Relaxed structures: LaPt

Films of LaPt with (110) faces were cut to different thicknesses. Each has the bulk's composition, and bare surfaces. The in-plane lattice was held at the bulk's, and all atoms relaxed.

LaPt (Fm-3m), relaxed in r2SCAN (our DFT code):
{"group": "Fm-3m", "cell": {"a": 6.003}, "sites": [["La", "4a", 0, 0, 0], ["Pt", "4b", 0, 0, 0.5]]}

LaPt (Fm-3m), relaxed in PBEsol (our DFT code):
{"group": "Fm-3m", "cell": {"a": 5.923}, "sites": [["La", "4a", 0, 0, 0], ["Pt", "4b", 0, 0, 0.5]]}

LaPt (Fm-3m), relaxed in r2SCAN+SOC (our DFT code):
{"group": "Fm-3m", "cell": {"a": 6.0}, "sites": [["La", "4a", 0, 0, 0], ["Pt", "4b", 0, 0, 0.5]]}

LaPt (Fm-3m), relaxed in rev-vdW-DF2 (CP2K):
{"group": "Fm-3m", "cell": {"a": 6.027}, "sites": [["La", "4a", 0, 0, 0], ["Pt", "4b", 0, 0, 0.5]]}

The (110) surface of LaPt (Fm-3m), 4.2 Å film, relaxed in r2SCAN (our DFT code):
4
Lattice="4.245 0 0 0 6.0034 0 0 0 15.0944" pbc="T T F"
Pt 2.123 0 6.513
La 2.123 3.002 6.746
La 0 0 8.349
Pt 0 3.002 8.582

The (110) surface of LaPt (Fm-3m), 4.2 Å film, relaxed in PBEsol (our DFT code):
4
Lattice="4.1882 0 0 0 5.923 0 0 0 15.0944" pbc="T T F"
Pt 2.094 0 6.518
La 2.094 2.961 6.74
La 0 0 8.354
Pt 0 2.961 8.577

The (110) surface of LaPt (Fm-3m), 4.2 Å film, relaxed in r2SCAN+SOC (our DFT code):
4
Lattice="4.2425 0 0 0 5.9998 0 0 0 15.0944" pbc="T T F"
Pt 2.121 0 6.505
La 2.121 3 6.753
La 0 0 8.342
Pt 0 3 8.589

The (110) surface of LaPt (Fm-3m), 4.2 Å film, relaxed in rev-vdW-DF2 (CP2K):
4
Lattice="4.2615 0 0 0 6.0267 0 0 0 15.0944" pbc="T T F"
Pt 2.131 0 6.483
La 2.131 3.013 6.725
La 0 0 8.369
Pt 0 3.013 8.611

The (110) surface of LaPt (Fm-3m), 8.4 Å film, relaxed in r2SCAN (our DFT code):
8
Lattice="4.245 0 0 0 6.0034 0 0 0 19.2831" pbc="T T F"
Pt 2.123 0 6.414
La 2.123 3.002 6.759
La 0 0 8.365
Pt 0 3.002 8.654
Pt 2.123 0 10.629
La 2.123 3.002 10.918
La 0 0 12.524
Pt 0 3.002 12.869

The (110) surface of LaPt (Fm-3m), 8.4 Å film, relaxed in PBEsol (our DFT code):
8
Lattice="4.1882 0 0 0 5.923 0 0 0 19.2831" pbc="T T F"
Pt 2.094 0 6.458
La 2.094 2.961 6.783
La 0 0 8.392
Pt 0 2.961 8.681
Pt 2.094 0 10.603
La 2.094 2.961 10.891
La 0 0 12.501
Pt 0 2.961 12.825

The (110) surface of LaPt (Fm-3m), 8.4 Å film, relaxed in r2SCAN+SOC (our DFT code):
8
Lattice="4.2425 0 0 0 5.9998 0 0 0 19.2831" pbc="T T F"
Pt 2.121 0 6.411
La 2.121 3 6.767
La 0 0 8.363
Pt 0 3 8.663
Pt 2.121 0 10.621
La 2.121 3 10.92
La 0 0 12.516
Pt 0 3 12.872

The (110) surface of LaPt (Fm-3m), 8.4 Å film, relaxed in rev-vdW-DF2 (CP2K):
8
Lattice="4.2615 0 0 0 6.0267 0 0 0 19.2831" pbc="T T F"
Pt 2.131 0 6.373
La 2.131 3.013 6.732
La 0 0 8.366
Pt 0 3.013 8.667
Pt 2.131 0 10.616
La 2.131 3.013 10.917
La 0 0 12.551
Pt 0 3.013 12.91

The (110) surface of LaPt (Fm-3m), 12.6 Å film, relaxed in r2SCAN (our DFT code):
12
Lattice="4.245 0 0 0 6.0034 0 0 0 23.4719" pbc="T T F"
Pt 2.123 0 6.414
La 2.123 3.002 6.7
La 0 0 8.391
Pt 0 3.002 8.608
Pt 2.123 0 10.601
La 2.123 3.002 10.805
La 0 0 12.666
Pt 0 3.002 12.871
Pt 2.123 0 14.864
La 2.123 3.002 15.081
La 0 0 16.772
Pt 0 3.002 17.058

The (110) surface of LaPt (Fm-3m), 12.6 Å film, relaxed in PBEsol (our DFT code):
12
Lattice="4.1882 0 0 0 5.923 0 0 0 23.4719" pbc="T T F"
Pt 2.094 0 6.482
La 2.094 2.961 6.757
La 0 0 8.442
Pt 0 2.961 8.666
Pt 2.094 0 10.606
La 2.094 2.961 10.82
La 0 0 12.652
Pt 0 2.961 12.866
Pt 2.094 0 14.806
La 2.094 2.961 15.03
La 0 0 16.715
Pt 0 2.961 16.989

The (110) surface of LaPt (Fm-3m), 12.6 Å film, relaxed in r2SCAN+SOC (our DFT code):
12
Lattice="4.2425 0 0 0 5.9998 0 0 0 23.4719" pbc="T T F"
Pt 2.121 0 6.409
La 2.121 3 6.708
La 0 0 8.39
Pt 0 3 8.614
Pt 2.121 0 10.597
La 2.121 3 10.809
La 0 0 12.663
Pt 0 3 12.875
Pt 2.121 0 14.857
La 2.121 3 15.082
La 0 0 16.764
Pt 0 3 17.063

The (110) surface of LaPt (Fm-3m), 12.6 Å film, relaxed in rev-vdW-DF2 (CP2K):
12
Lattice="4.2615 0 0 0 6.0267 0 0 0 23.4719" pbc="T T F"
Pt 2.131 0 6.362
La 2.131 3.013 6.667
La 0 0 8.378
Pt 0 3.013 8.615
Pt 2.131 0 10.583
La 2.131 3.013 10.801
La 0 0 12.67
Pt 0 3.013 12.888
Pt 2.131 0 14.857
La 2.131 3.013 15.094
La 0 0 16.804
Pt 0 3.013 17.109

The (110) surface of LaPt (Fm-3m), 16.8 Å film, relaxed in r2SCAN (our DFT code):
16
Lattice="4.245 0 0 0 6.0034 0 0 0 27.6606" pbc="T T F"
Pt 2.123 0 6.409
La 2.123 3.002 6.636
La 0 0 8.388
Pt 0 3.002 8.546
Pt 2.123 0 10.602
La 2.123 3.002 10.734
La 0 0 12.698
Pt 0 3.002 12.822
Pt 2.123 0 14.838
La 2.123 3.002 14.963
La 0 0 16.927
Pt 0 3.002 17.059
Pt 2.123 0 19.115
La 2.123 3.002 19.273
La 0 0 21.024
Pt 0 3.002 21.251

The (110) surface of LaPt (Fm-3m), 16.8 Å film, relaxed in PBEsol (our DFT code):
16
Lattice="4.1882 0 0 0 5.923 0 0 0 27.6606" pbc="T T F"
Pt 2.094 0 6.508
La 2.094 2.961 6.719
La 0 0 8.471
Pt 0 2.961 8.628
Pt 2.094 0 10.639
La 2.094 2.961 10.775
La 0 0 12.713
Pt 0 2.961 12.84
Pt 2.094 0 14.82
La 2.094 2.961 14.948
La 0 0 16.885
Pt 0 2.961 17.022
Pt 2.094 0 19.033
La 2.094 2.961 19.189
La 0 0 20.942
Pt 0 2.961 21.153

The (110) surface of LaPt (Fm-3m), 16.8 Å film, relaxed in r2SCAN+SOC (our DFT code):
16
Lattice="4.2425 0 0 0 5.9998 0 0 0 27.6606" pbc="T T F"
Pt 2.121 0 6.401
La 2.121 3 6.652
La 0 0 8.384
Pt 0 3 8.559
Pt 2.121 0 10.594
La 2.121 3 10.744
La 0 0 12.693
Pt 0 3 12.828
Pt 2.121 0 14.832
La 2.121 3 14.968
La 0 0 16.917
Pt 0 3 17.067
Pt 2.121 0 19.102
La 2.121 3 19.276
La 0 0 21.009
Pt 0 3 21.26

The (110) surface of LaPt (Fm-3m), 16.8 Å film, relaxed in rev-vdW-DF2 (CP2K):
16
Lattice="4.2615 0 0 0 6.0267 0 0 0 27.6606" pbc="T T F"
Pt 2.131 0 6.36
La 2.131 3.013 6.596
La 0 0 8.376
Pt 0 3.013 8.546
Pt 2.131 0 10.585
La 2.131 3.013 10.722
La 0 0 12.694
Pt 0 3.013 12.826
Pt 2.131 0 14.834
La 2.131 3.013 14.966
La 0 0 16.938
Pt 0 3.013 17.076
Pt 2.131 0 19.115
La 2.131 3.013 19.285
La 0 0 21.064
Pt 0 3.013 21.301
